Relaxed structures: PtPd2Ni3Si3

Biaxial strain was applied to PtPd2Ni3Si3 in the (010) plane. Positive strain is tensile. Indices refer to the conventional cell of the ordered crystal (Amm2). On the hexagonal axes of the simpler crystal in which Pd and Pt aren't told apart, (010) is of the type {10-10}. The atoms and the rest of the lattice relaxed, so that the only stress is the imposed one.

PtPd2Ni3Si3 (Amm2), -1.6% biaxial strain in the (010) plane, relaxed in PBE (VASP):
{"group": "Amm2", "cell": {"a": 3.452, "b": 10.844, "c": 6.089}, "sites": [["Ni", "2a", 0, 0, 0.7457], ["Ni", "4d", 0, 0.1284, 0.1264], ["Pd", "4e", 0.5, 0.1995, 0.8022], ["Pt", "2b", 0.5, 0, 0.3973], ["Si", "2b", 0.5, 0, 0.9987], ["Si", "4d", 0, 0.1653, 0.5006]]}

PtPd2Ni3Si3 (Amm2), -0.8% biaxial strain in the (010) plane, relaxed in PBE (VASP):
{"group": "Amm2", "cell": {"a": 3.48, "b": 10.737, "c": 6.139}, "sites": [["Ni", "2a", 0, 0, 0.7463], ["Ni", "4d", 0, 0.1282, 0.1262], ["Pd", "4e", 0.5, 0.1998, 0.8023], ["Pt", "2b", 0.5, 0, 0.3969], ["Si", "2b", 0.5, 0, 0.9994], ["Si", "4d", 0, 0.165, 0.5001]]}

PtPd2Ni3Si3 (Amm2), +0.8% biaxial strain in the (010) plane, relaxed in PBE (VASP):
{"group": "Amm2", "cell": {"a": 3.536, "b": 10.527, "c": 6.238}, "sites": [["Ni", "2a", 0, 0, 0.2524], ["Ni", "4d", 0, 0.128, 0.8742], ["Pd", "4e", 0.5, 0.2008, 0.1969], ["Pt", "2b", 0.5, 0, 0.6039], ["Si", "2b", 0.5, 0, 0.9993], ["Si", "4d", 0, 0.1643, 0.501]]}

PtPd2Ni3Si3 (Amm2), +1.6% biaxial strain in the (010) plane, relaxed in PBE (VASP):
{"group": "Amm2", "cell": {"a": 3.565, "b": 10.428, "c": 6.287}, "sites": [["Ni", "2a", 0, 0, 0.2518], ["Ni", "4d", 0, 0.128, 0.8746], ["Pd", "4e", 0.5, 0.2015, 0.1961], ["Pt", "2b", 0.5, 0, 0.6047], ["Si", "2b", 0.5, 0, 0.9987], ["Si", "4d", 0, 0.1638, 0.5017]]}

PtPd2Ni3Si3 (Amm2), +1.6% biaxial strain in the (010) plane, other dimensions held, relaxed in PBE (VASP):
{"group": "Amm2", "cell": {"a": 3.565, "b": 10.63, "c": 6.287}, "sites": [["Ni", "2a", 0, 0, 0.253], ["Ni", "4d", 0, 0.1283, 0.8742], ["Pd", "4e", 0.5, 0.2004, 0.1959], ["Pt", "2b", 0.5, 0, 0.6052], ["Si", "2b", 0.5, 0, 0.9992], ["Si", "4d", 0, 0.1639, 0.5013]]}
